Au2Bi3 (P63/mmc)

The starting structure is a calculated one, made by putting other elements into a structure from the Materials Project or the Crystallography Open Database and relaxing it with the learned potential PET-OMat.

Our DFT code relaxed the cell in r2SCAN, with our DFT code's soft PAW datasets, plane waves to 500 eV, Gaussian smearing of 0.1 eV. A copy was also relaxed with PBEsol (our DFT code), r2SCAN+SOC (our DFT code) and the machine-learned potential MACE-MPA-0.

Computing times, on virtual CPUs of a shared AMD EPYC server
Method | k-points | One run
r2SCAN (our DFT code) | 8×8×3 | 55 s on 1 CPU
r2SCAN (VASP) | 8×8×3 | not given
PBEsol (our DFT code) | 8×8×3 | 32 s on 1 CPU
rMGGAC (VASP) | 8×8×3 | not given
r2SCAN+SOC (our DFT code) | 8×8×3 | 55 s on 2 CPUs
HSE06 (our DFT code) | 8×8×3 | 33 s on 12 CPUs
MACE-MPA-0 | n/a | under 1 s on 1 CPU
One run is the wall time to compute the 10-atom cell from scratch, at fixed geometry with those k-points, plus any analysis of its bands, orbitals and charges, which differs between methods.

The density of states is a broadened average over interpolated bands, and can be 20% or more from the value at the Fermi level itself.

The crystal is hexagonal (P63/mmc). Its primitive cell in extended XYZ format, in Å:
10
Lattice="4.844 0 0 -2.422 4.195 0 0 0 13.5163" pbc="T T T"
Au 0 2.797 1.964
Au 2.422 1.398 11.553
Au 2.422 1.398 8.722
Au 0 2.797 4.794
Bi 0 0 3.379
Bi 0 0 10.137
Bi 0 2.797 7.786
Bi 2.422 1.398 5.731
Bi 2.422 1.398 1.028
Bi 0 2.797 12.489

At 0 K, PBEsol finds no imaginary vibration at the zone centre. In r2SCAN it is unstable against its elements.

Property | r2SCAN | PBEsol | r2SCAN+SOC | MACE-MPA-0
Formation energy (eV/atom) | 0.022 | −0.046 | 0.065 | −0.058
Volume per atom (Å³) | 27.47 | 26.73 | 27.61 | 28.07
Bulk modulus (GPa) | n/a | 81 | n/a | 61
Density of states at E_F (states/eV per atom) | 0.45 | 0.45 | 0.44 | n/a
Shear modulus (GPa) | n/a | 8 | n/a | 10
Debye temperature from elasticity (K) | n/a | 90 | n/a | 102

It has no band gap in r2SCAN. It has none in HSE06 either. With 11×11×4 k-points in place of 8×8×3, r2SCAN gives a density of states at E_F of 0.39 states/eV per atom.